Relaxed structures: Tl2Ga2SeTe3

One point defect at a time was put into Tl2Ga2SeTe3: Se vacancy; Te vacancy (site 2 of 2). The perfect cell has 32 atoms. Its lattice was held, and the atoms relaxed.

A neutral Se vacancy in Tl2Ga2SeTe3 (Fmm2), 32-atom cell, relaxed in PBEsol (GPAW):
{"group": "Imm2", "cell": {"a": 11.609, "b": 13.319, "c": 11.758}, "sites": [["Ga", "4d", 0, 0.0974, 0.9973], ["Ga", "4d", 0, 0.128, 0.4974], ["Ga", "4d", 0, 0.3714, 0.4977], ["Ga", "4d", 0, 0.3717, 0.9913], ["Se", "2b", 0, 0.5, 0.8397], ["Se", "4d", 0, 0.2499, 0.3406], ["Te", "2a", 0, 0, 0.2033], ["Te", "2b", 0, 0.5, 0.1672], ["Te", "4c", 0.1752, 0.5, 0.497], ["Te", "4c", 0.1757, 0, 0.5009], ["Te", "4d", 0, 0.2496, 0.6762], ["Te", "8e", 0.1704, 0.2381, 0.9959], ["Tl", "8e", 0.2397, 0.3708, 0.2418], ["Tl", "8e", 0.2485, 0.124, 0.2508]]}

A neutral Te vacancy (site 2 of 2) in Tl2Ga2SeTe3 (Fmm2), 32-atom cell, relaxed in PBEsol (GPAW):
{"group": "Imm2", "cell": {"a": 11.609, "b": 13.319, "c": 11.758}, "sites": [["Ga", "4d", 0, 0.0962, 0.9918], ["Ga", "4d", 0, 0.1287, 0.497], ["Ga", "4d", 0, 0.3718, 0.4941], ["Ga", "4d", 0, 0.372, 0.0001], ["Se", "2a", 0, 0, 0.8041], ["Se", "2b", 0, 0.5, 0.8452], ["Se", "4d", 0, 0.2489, 0.3388], ["Te", "2b", 0, 0.5, 0.1734], ["Te", "4c", 0.1748, 0, 0.498], ["Te", "4c", 0.1752, 0.5, 0.4973], ["Te", "4d", 0, 0.2521, 0.6744], ["Te", "8e", 0.1698, 0.2379, 0], ["Tl", "8e", 0.2434, 0.373, 0.7567], ["Tl", "8e", 0.2464, 0.124, 0.7481]]}
